Crystal record: CaCuPd3Zn2 (Fmm2)

This crystal was modelled from CaCu4Zn2 (Immm) by replacing 75% of the Cu by Pd in an ordered pattern.

Method
The geometry is from r2SCAN (VASP, 500 eV cutoff) under symmetry constraints. Values from PBEsol (GPAW) and the machine-learned potential PET-OMAD-S follow a separate relaxation.

Computing times, on virtual CPUs of a shared Intel Xeon server
Method | k-points | One run
r2SCAN (VASP) | 9×9×9 | not given
r2SCAN (GPAW) | 9×9×9 | 6.1 min on 8 CPUs
PBEsol (GPAW) | 9×9×9 | 2.1 min on 8 CPUs
PET-OMAD-S | n/a | under 1 s on 1 CPU
One run is the wall time to compute the 7-atom cell from scratch, at fixed geometry with those k-points, plus any analysis of its bands, orbitals and charges, which differs between methods.

The density of states is a broadened average over interpolated bands, and can be 20% or more from the value at the Fermi level itself.

Structure
The crystal is orthorhombic (Fmm2). Its primitive cell in extended XYZ format, in Å:
7
Lattice="-2.572 3.2773 3.2773 2.572 -3.3188 3.3188 2.572 3.3188 -3.3188" pbc="T T T"
Ca 2.572 -3.271 3.271
Pd 0 1.968 2.059
Pd 2.572 1.218 1.309
Pd 2.572 1.407 -1.407
Cu 2.572 -1.303 1.303
Zn 1.286 3.268 0.009
Zn 1.286 -0.051 3.328

Stability
At 0 K, PET-OMAD-S finds no imaginary vibration in a supercell of 56 atoms. Its r2SCAN energy of mixing from CaCu4Zn2 and CaPd4Zn2 in the I4/mmm structure is −35 meV/atom.

Properties
Formation energy (eV/atom): r2SCAN gives −0.467, PBEsol gives −0.434, PET-OMAD-S gives −0.451
Volume per atom (Å³): r2SCAN gives 15.99, PBEsol gives 15.64, PET-OMAD-S gives 15.55
Bulk modulus (GPa): PET-OMAD-S gives 115
Density of states within 0.4 eV of E_F (states/eV per atom): r2SCAN gives 0.34, PBEsol gives 0.36

It has no band gap in r2SCAN.